LaMnGe2 (I41/amd)

The starting structure is that of MgLaSi2 (I41/amd), with Mg replaced by Mn, and Si replaced by Ge.

VASP relaxed the atoms and the lattice in PBE, with PBE PAW potentials (Mn_pv, Ge_d, La), a 520 eV cutoff, Gaussian smearing of 0.1 eV and 6×6×6 k-points along the computed cell's own vectors. The spins are collinear and spin–orbit coupling is left out, so no moment has an orbital part. An atom's moment is the part within a sphere round it, so the atoms' moments needn't add up to the cell's. In a test, such moments on V to Ni lay typically 0.2 to 0.4 μB from measured ordered moments. In a test, a search of spin orders like the one below ended with antiparallel spins for three in four known antiferromagnets, and with parallel ones for seven in eight ferromagnets.

Computing times, on virtual CPUs of a shared Intel Xeon server
Method | k-points | Work | Runs | Total CPU time
PBE (VASP) | 6×6×6 | 1 cell of 16 atoms, relaxed | 10 | 18 h
A total includes any relaxation, mostly from another method's geometry, and further runs for band edges, spin states, other properties or references, whose cells and meshes can differ.

The PBE formation energy is against the pure elements, each relaxed by the same method, and has no fitted corrections. In a test on known compounds, such values lay typically 0.05 eV per atom from measured enthalpies, and over 0.18 in one case of ten. It doesn't show whether the crystal is stable against other compounds.

The crystal is tetragonal (I41/amd). Its 16-atom cell in extended XYZ format, in Å:
16
Lattice="0 -4.1895 0 -4.1895 0 0 2.0948 -2.0948 -19.1477" pbc="T T T"
Mn -2.095 -4.19 -19.144
Mn -2.095 -4.19 -0.004
Mn 0 -4.19 -9.57
Mn -2.095 -2.095 -9.578
Ge 0 -2.095 -13.678
Ge 0 -2.095 -5.47
Ge 0 -2.095 -8.095
Ge 0 -2.095 -11.053
Ge 0 -4.19 -15.043
Ge -2.095 -2.095 -4.104
Ge -2.095 -2.095 -1.479
Ge 0 -4.19 -17.669
La -2.095 -4.19 -12.411
La 0 -4.19 -2.837
La -2.095 -4.19 -6.737
La -2.095 -2.095 -16.31

Spin moments in μB, in the same order of atoms:
PBE: 3.29 −3.29 3.29 −3.29 0.00 0.00 0.00 0.00 0.00 0.00 0.00 0.00 0.00 0.00 0.00 0.00

Net spin moment of the 16-atom cell: PBE gives 0.00 μB
Formation energy: PBE gives −0.489 eV/atom
Volume: PBE gives 21.01 Å³ per atom

In PBE the state given has antiparallel spins that cancel, and no gap or one of under 0.1 eV. Its spins started with sizes of 4 μB on Mn. The crystal was first relaxed from a start with parallel spins, and two other patterns of signs were then tried at that geometry. The lower lay 60 meV per atom of Mn below the first state, so it was relaxed in its turn and is the one given. The first had parallel spins, with a net moment of 12.75 μB for this cell. An order that wasn't tried may lie lower. The relaxation kept the symmetry of the atoms and their starting spins. Any distortions of under 0.02 Å were then averaged out.